Monoclinic Mg2Zn5CdO8 from first principles

Mg2Zn5CdO8 was derived from MgZn3O4 (Pm; itself made from ZnO by substitution) by replacing 16.7% of the Zn by Cd in an ordered pattern.

VASP relaxed the cell in r2SCAN, with PBE PAW potentials (O, Mg, Zn, Cd), a 520 eV cutoff, Gaussian smearing of 0.02 eV. That geometry also served for the hybrid HSE06@PBE (GPAW). A copy was also relaxed with PBEsol (VASP).

Computing times, on virtual CPUs of a shared server
Method | k-points | One run
r2SCAN (VASP) | 4×7×2 | not given
r2SCAN (GPAW) | 4×7×2 | 19 min on 8 CPUs
PBEsol (VASP) | 4×7×2 | not given
HSE06@PBE (GPAW) | 3×4×1 | 3.2 min on 4 CPUs
One run is the wall time to compute the 16-atom cell from scratch, at fixed geometry with those k-points, plus any analysis of its bands, orbitals and charges, which differs between methods.

Monoclinic, Pm (No. 6), with a = 5.668 Å, b = 3.261 Å, c = 10.861 Å, β = 100.0°
O 1b (0.219, 1/2, 0.0782), 1a (0.437, 0, 0.3166), 1b (0.686, 1/2, 0.5577), 1a (0.930, 0, 0.7923), 1a (0.666, 0, 0.0683), 1b (0.939, 1/2, 0.3128), 1a (0.189, 0, 0.5608), 1b (0.439, 1/2, 0.8153)
Mg 1b (0.257, 1/2, 0.2587), 1b (0.502, 1/2, 0.0029)
Cd 1a (0.998, 0, 0.9965)
Zn 1a (0.501, 0, 0.4997), 1b (0.739, 1/2, 0.7415), 1a (0.746, 0, 0.2539), 1b (0.999, 1/2, 0.4988), 1a (0.254, 0, 0.7459)

Band gap (eV): r2SCAN gives 1.39, HSE06@PBE gives 2.66, PBEsol gives 0.86
Formation energy (eV/atom): r2SCAN gives −1.890, PBEsol gives −1.713
Volume per atom (Å³): r2SCAN gives 12.35, PBEsol gives 12.34
Harmonic-mean electron mass (m_e): r2SCAN gives 0.227, PBEsol gives 0.172

In r2SCAN the gap is direct; the valence edge is mainly O p and Zn d; the conduction edge is mainly Zn s and O s.

At 0 K, the machine-learned potential MACE-MPA-0+D3(BJ) finds no imaginary vibration in a supercell of 32 atoms. Its r2SCAN energy of mixing from MgZn3O4 and MgCd3O4 in the Pm structure is +14 meV/atom.